Relaxed structures: Mg4Pd5Au

Films of Mg4Pd5Au were cut with (110) or (101) faces. Each has the bulk's composition, and bare surfaces. Indices refer to the conventional cell of the ordered crystal (P4/mmm). On the cubic axes of the simpler crystal in which Mg and Au aren't told apart, (110) is of the type {110} and (101) is of the type {510}. The in-plane lattice was held at the bulk's, and all atoms relaxed.

The (101) surface of Mg4Pd5Au (P4/mmm), 12.6 Å film, relaxed in r2SCAN:
40
Lattice="15.5549 0 0 0 3.2228 0 0 0 24.9398" pbc="T T F"
Pd 9.469 1.611 6.628
Mg 1.262 0 6.694
Mg 4.554 0 7.181
Pd 12.321 1.611 7.305
Au 7.374 0 7.395
Pd 15.164 1.611 7.927
Pd 2.671 1.611 8.288
Mg 10.467 0 8.357
Pd 5.662 1.611 8.894
Mg 13.362 0 9.09
Pd 8.604 1.611 9.418
Mg 0.849 0 9.705
Mg 3.901 0 10.232
Pd 11.512 1.611 10.324
Au 6.817 0 10.84
Pd 14.531 1.611 10.96
Mg 9.582 0 11.435
Pd 2.051 1.611 11.54
Pd 4.938 1.611 12.109
Mg 12.652 0 12.171
Mg 0.201 0 12.769
Pd 7.915 1.611 12.831
Pd 10.802 1.611 13.4
Mg 3.271 0 13.505
Pd 13.877 1.611 13.979
Au 6.036 0 14.1
Pd 1.341 1.611 14.615
Mg 8.952 0 14.708
Mg 12.004 0 15.235
Pd 4.249 1.611 15.522
Mg 15.046 0 15.85
Pd 7.191 1.611 16.046
Mg 2.386 0 16.583
Pd 10.182 1.611 16.652
Pd 13.243 1.611 17.012
Au 5.479 0 17.545
Pd 0.532 1.611 17.635
Mg 8.299 0 17.759
Mg 11.591 0 18.245
Pd 3.384 1.611 18.312

The (101) surface of Mg4Pd5Au (P4/mmm), 12.6 Å film, relaxed in PBEsol:
40
Lattice="15.4221 0 0 0 3.2135 0 0 0 24.9398" pbc="T T F"
Pd 9.392 1.607 6.644
Mg 1.255 0 6.703
Mg 4.535 0 7.177
Pd 12.22 1.607 7.32
Au 7.333 0 7.428
Pd 15.037 1.607 7.946
Pd 2.66 1.607 8.31
Mg 10.377 0 8.373
Pd 5.634 1.607 8.905
Mg 13.25 0 9.103
Pd 8.515 1.607 9.423
Mg 0.853 0 9.715
Mg 3.885 0 10.24
Pd 11.41 1.607 10.333
Au 6.759 0 10.839
Pd 14.411 1.607 10.967
Mg 9.491 0 11.437
Pd 2.046 1.607 11.548
Pd 4.923 1.607 12.118
Mg 12.541 0 12.172
Mg 0.202 0 12.768
Pd 7.82 1.607 12.822
Pd 10.697 1.607 13.392
Mg 3.253 0 13.502
Pd 13.754 1.607 13.973
Au 5.985 0 14.101
Pd 1.334 1.607 14.606
Mg 8.859 0 14.699
Mg 11.89 0 15.225
Pd 4.228 1.607 15.517
Mg 14.915 0 15.837
Pd 7.11 1.607 16.035
Mg 2.366 0 16.567
Pd 10.083 1.607 16.63
Pd 13.129 1.607 16.994
Au 5.41 0 17.512
Pd 0.523 1.607 17.62
Mg 8.209 0 17.763
Mg 11.488 0 18.237
Pd 3.351 1.607 18.296
